Magnetic moments of EuNd2Ta2O9 (Cmc21)

The starting structure is that of CaBi2Ta2O9 (Cmc21), with Ca replaced by Eu, and Bi replaced by Nd.

VASP relaxed the atoms and the lattice in PBE+U, with PBE PAW potentials (O, Nd_3, Eu, Ta_pv), a 520 eV cutoff, Gaussian smearing of 0.05 eV, U = 6 eV on Eu f and 4×4×4 k-points along the computed cell's own vectors. The spins are collinear and spin–orbit coupling is left out, so no moment has an orbital part. An atom's moment is the part within a sphere round it, so the atoms' moments needn't add up to the cell's. In a test, a search of spin orders like the one below ended with antiparallel spins for three in four known antiferromagnets, and with parallel ones for seven in eight ferromagnets.

Computing times, on virtual CPUs of a shared server
Method | k-points | Work | Runs | Total CPU time
PBE+U (VASP) | 4×4×4 | 1 cell of 28 atoms, relaxed | 8 | 15 h
A total includes any relaxation, mostly from another method's geometry, and further runs for band edges, spin states, other properties or references, whose cells and meshes can differ.

The 4f electrons of Nd are frozen in the core, as in Nd³⁺, so no computed moment includes theirs. By Hund's rules the free ion has 3.27 μB, from spin and orbit together, and a crystal's field can lower that. The PBE+U formation energy is against the pure elements, each relaxed by the same method. It includes the fitted corrections of Wang et al. (2021) that the Materials Project uses: −0.687 eV for each O. In a test on known compounds, such values lay typically 0.05 eV per atom from measured enthalpies, and over 0.18 in one case of ten. It doesn't show whether the crystal is stable against other compounds.

The crystal is orthorhombic (Cmc21). Its 28-atom cell in JSON:
{"lattice_angstrom": [[0.0, 5.5968, 0.0], [0.0, 0.0, 5.6568], [12.7161, -2.7984, 0.0]], "species": ["O", "O", "O", "O", "O", "O", "O", "O", "O", "O", "O", "O", "O", "O", "O", "O", "O", "O", "Nd", "Nd", "Nd", "Nd", "Eu", "Eu", "Ta", "Ta", "Ta", "Ta"], "fractional": [[0.0026, 0.9397, 0.3063], [0.3854, 0.166, 0.8219], [0.6894, 0.9311, 0.0], [0.3106, 0.4311, 0.0], [0.5635, 0.166, 0.1781], [0.739, 0.8009, 0.4851], [0.3037, 0.4397, 0.3063], [0.0824, 0.7064, 0.128], [0.9544, 0.7064, 0.872], [0.4365, 0.666, 0.8219], [0.9974, 0.4397, 0.6937], [0.9176, 0.2064, 0.872], [0.261, 0.3009, 0.5149], [0.6146, 0.666, 0.1781], [0.7461, 0.3009, 0.4851], [0.0456, 0.2064, 0.128], [0.6963, 0.9397, 0.6937], [0.2539, 0.8009, 0.5149], [0.424, 0.0589, 0.4058], [0.0182, 0.0589, 0.5942], [0.9818, 0.5589, 0.4058], [0.576, 0.5589, 0.5942], [0.7529, 0.4682, 0.0], [0.2471, 0.9682, 0.0], [0.67, 0.9535, 0.8346], [0.33, 0.4535, 0.1654], [0.1647, 0.4535, 0.8346], [0.8353, 0.9535, 0.1654]]}

Spin moments in μB, without the 4f electrons of Nd, in the same order of atoms:
PBE+U: 0.00 0.00 0.00 0.00 0.00 0.00 0.00 0.00 0.00 0.00 0.00 0.00 0.00 0.00 0.00 0.00 0.00 0.00 0.00 0.00 0.00 0.00 6.70 −6.70 0.00 0.00 0.00 0.00

Net spin moment of the 28-atom cell, without the 4f electrons of Nd: PBE+U gives 0.00 μB
Formation energy: PBE+U gives −3.590 eV/atom
Volume: PBE+U gives 14.38 Å³ per atom

In PBE+U the state given has antiparallel spins that cancel, and a gap at the computed k-points. Its spins started with sizes of 7 μB on Eu. The crystal was first relaxed from a start with parallel spins, and one other pattern of signs was then tried at that geometry. That lay 1 meV per atom of Eu below the first state, so it was relaxed in its turn and is the one given. The first had parallel spins, with a net moment of 14.00 μB for this cell. So small a difference leaves the true order open. The relaxation kept the symmetry of the atoms and their starting spins. Any distortions of under 0.02 Å were then averaged out.